Orthorhombic Sr4RuFeO8 from first principles

The starting structure is Materials Project mp-1218399.

VASP relaxed the atoms and the lattice in PBE+U, with PBE PAW potentials (O, Fe_pv, Sr_sv, Ru_pv), a 520 eV cutoff, Gaussian smearing of 0.05 eV, U = 5.3 eV on Fe d and 4×4×2 k-points along the computed cell's own vectors. r2SCAN was run once at that geometry, with no U, from the same starting spins. The spins are collinear and spin–orbit coupling is left out, so no moment has an orbital part. An atom's moment is the part within a sphere round it, so the atoms' moments needn't add up to the cell's. In a test, such moments on V to Ni lay typically 0.2 to 0.4 μB from measured ordered moments. In a test, a search of spin orders like the one below ended with antiparallel spins for three in four known antiferromagnets, and with parallel ones for seven in eight ferromagnets.

Computing times, on virtual CPUs of a shared server
Method | k-points | Work | Runs | Total CPU time
PBE+U (VASP) | 4×4×2 | 1 cell of 28 atoms, relaxed | 7 | 4.3 h
r2SCAN (VASP) | 4×4×2 | 1 cell of 28 atoms, fixed geometry | 1 | 2.8 h
A total includes any relaxation, mostly from another method's geometry, and further runs for band edges, spin states, other properties or references, whose cells and meshes can differ.

In a metal, r2SCAN tends to overstate moments. The PBE+U formation energy is against the pure elements, each relaxed by the same method but with no U on Fe. It includes the fitted corrections of Wang et al. (2021) that the Materials Project uses: −0.687 eV for each O and −2.256 eV for each Fe. In a test on known compounds, such values lay typically 0.05 eV per atom from measured enthalpies, and over 0.18 in one case of ten. It doesn't show whether the crystal is stable against other compounds.

The crystal is orthorhombic (Cmmm). Its 28-atom cell in JSON:
{"lattice_angstrom": [[5.5931, 0.0, 0.0], [0.0, 0.0, 5.5953], [0.0, -12.6466, 0.0]], "species": ["O", "O", "O", "O", "O", "O", "O", "O", "O", "O", "O", "O", "O", "O", "O", "O", "Fe", "Fe", "Sr", "Sr", "Sr", "Sr", "Sr", "Sr", "Sr", "Sr", "Ru", "Ru"], "fractional": [[0.7464, 0.255, 0.0], [0.2536, 0.745, 0.0], [0.2536, 0.255, 0.0], [0.7464, 0.745, 0.0], [0.5, 0.0, 0.3393], [0.5, 0.5, 0.8407], [0.5, 0.5, 0.1593], [0.5, 0.0, 0.6607], [0.2464, 0.255, 0.5], [0.7536, 0.745, 0.5], [0.7536, 0.255, 0.5], [0.2464, 0.745, 0.5], [0.0, 0.0, 0.8393], [0.0, 0.5, 0.3407], [0.0, 0.5, 0.6593], [0.0, 0.0, 0.1607], [0.0, 0.0, 0.0], [0.5, 0.0, 0.5], [0.5, 0.0, 0.1455], [0.5, 0.5, 0.6439], [0.5, 0.5, 0.3561], [0.5, 0.0, 0.8545], [0.0, 0.0, 0.6455], [0.0, 0.5, 0.1439], [0.0, 0.5, 0.8561], [0.0, 0.0, 0.3545], [0.5, 0.5, 0.0], [0.0, 0.5, 0.5]]}

Spin moments in μB, in the same order of atoms:
PBE+U: 0.19 0.19 0.19 0.19 −0.14 0.09 0.09 −0.14 −0.19 −0.19 −0.19 −0.19 0.14 −0.09 −0.09 0.14 4.26 −4.26 0.00 0.00 0.00 0.00 0.00 0.00 0.00 0.00 1.90 −1.90
r2SCAN: 0.22 0.22 0.22 0.22 −0.16 0.09 0.09 −0.16 −0.22 −0.22 −0.22 −0.22 0.16 −0.09 −0.09 0.16 4.02 −4.02 0.00 0.00 0.00 0.00 0.00 0.00 0.00 0.00 2.10 −2.10

Net spin moment of the 28-atom cell: PBE+U gives 0.00 μB, r2SCAN gives 0.00 μB
Formation energy: PBE+U gives −2.581 eV/atom
Volume: PBE+U gives 14.13 Å³ per atom

In PBE+U the state given has antiparallel spins that cancel, and no gap or one of under 0.1 eV. Its spins started with sizes of 5 μB on Fe and 2 μB on Ru. The cell was doubled to hold this order. The crystal was first relaxed from a start with parallel spins, and two other patterns of signs were then tried at that geometry. The lower lay 3 meV per atom of Fe or Ru below the first state, so it was relaxed in its turn and is the one given. The first had parallel spins, with a net moment of 15.75 μB for this cell. So small a difference leaves the true order open. The relaxation kept the symmetry of the atoms and their starting spins. Any distortions of under 0.02 Å were then averaged out.